Magnetic moments of Li2Cr4O7 (C2/c)

The starting structure is that of Na2Bi4O7 (C2/c), with Bi replaced by Cr, and Na replaced by Li.

VASP relaxed the atoms and the lattice in PBE+U, with PBE PAW potentials (Li_sv, O, Cr_pv), a 520 eV cutoff, Gaussian smearing of 0.05 eV, U = 3.7 eV on Cr d and 4×4×5 k-points along the computed cell's own vectors. r2SCAN was run once at that geometry, with no U, from the same starting spins. Its potential for Cr has the 3p shell in the core. The spins are collinear and spin–orbit coupling is left out, so no moment has an orbital part. An atom's moment is the part within a sphere round it, so the atoms' moments needn't add up to the cell's. In a test, such moments on V to Ni lay typically 0.2 to 0.4 μB from measured ordered moments. In a test, a search of spin orders like the one below ended with antiparallel spins for three in four known antiferromagnets, and with parallel ones for seven in eight ferromagnets.

Computing times, on virtual CPUs of a shared server
Method | k-points | Work | Runs | Total CPU time
PBE+U (VASP) | 4×4×5 | 1 cell of 26 atoms, relaxed | 8 | 6 h
r2SCAN (VASP) | 4×4×5 | 1 cell of 26 atoms, fixed geometry | 1 | 92 min
A total includes any relaxation, mostly from another method's geometry, and further runs for band edges, spin states, other properties or references, whose cells and meshes can differ.

A machine-learned potential finds that the relaxed structure, once disturbed, distorts and gains about 98 meV per atom or more. The atoms moved far, or the cell changed much in shape, as it relaxed. So its bonds may not be those of the starting structure. The PBE+U formation energy is against the pure elements, each relaxed by the same method but with no U on Cr. It includes the fitted corrections of Wang et al. (2021) that the Materials Project uses: −0.687 eV for each O and −1.999 eV for each Cr. In a test on known compounds, such values lay typically 0.05 eV per atom from measured enthalpies, and over 0.18 in one case of ten. It doesn't show whether the crystal is stable against other compounds.

Net spin moment of the 26-atom cell: PBE+U gives 0.00 μB, r2SCAN gives 0.00 μB
Formation energy: PBE+U gives −2.090 eV/atom
Volume: PBE+U gives 11.13 Å³ per atom

In PBE+U the state given has antiparallel spins that cancel, and a gap at the computed k-points. Its spins started with sizes of 4 μB on Cr. The crystal was first relaxed from a start with parallel spins, and two other patterns of signs were then tried at that geometry. The lower lay 26 meV per atom of Cr below the first state, so it was relaxed in its turn and is the one given. The first had parallel spins, with a net moment of 24.00 μB for this cell. An order that wasn't tried may lie lower. The relaxation kept the symmetry of the atoms and their starting spins. Any distortions of under 0.02 Å were then averaged out.

The crystal is monoclinic (C2/c). Its 26-atom cell in POSCAR format:
Li2Cr4O7
1.0
3.7671 -7.8362 -0.1502
3.7671 7.8362 -0.1502
-2.0927 0 4.9827
Li O Cr
4 14 8
Direct
0.4085 0.2472 0.7917
0.7528 0.5915 0.7083
0.2472 0.4085 0.2917
0.5915 0.7528 0.2083
0.5319 0.872 0.4424
0.6868 0.069 0.9853
0.257 0.2585 0.4895
0.3536 0.6464 0.75
0.872 0.5319 0.9424
0.069 0.6868 0.4853
0.7415 0.743 0.0105
0.2585 0.257 0.9895
0.931 0.3132 0.5147
0.128 0.4681 0.0576
0.6464 0.3536 0.25
0.743 0.7415 0.5105
0.3132 0.931 0.0147
0.4681 0.128 0.5576
0.3953 0.9013 0.6807
0.6553 0.8303 0.7478
0.9013 0.3953 0.1807
0.8303 0.6553 0.2478
0.1697 0.3447 0.7522
0.0987 0.6047 0.8193
0.3447 0.1697 0.2522
0.6047 0.0987 0.3193

Spin moments in μB, in the same order of atoms:
PBE+U: 0.00 0.00 0.00 0.00 0.00 0.00 −0.04 0.00 0.00 0.00 0.04 −0.04 0.00 0.00 0.00 0.04 0.00 0.00 2.91 −2.90 2.91 −2.90 2.90 −2.91 2.90 −2.91
r2SCAN: 0.00 0.00 0.00 0.00 −0.01 0.00 −0.02 0.00 −0.01 0.00 0.02 −0.02 0.00 0.01 0.00 0.02 0.00 0.01 2.82 −2.83 2.82 −2.83 2.83 −2.82 2.83 −2.82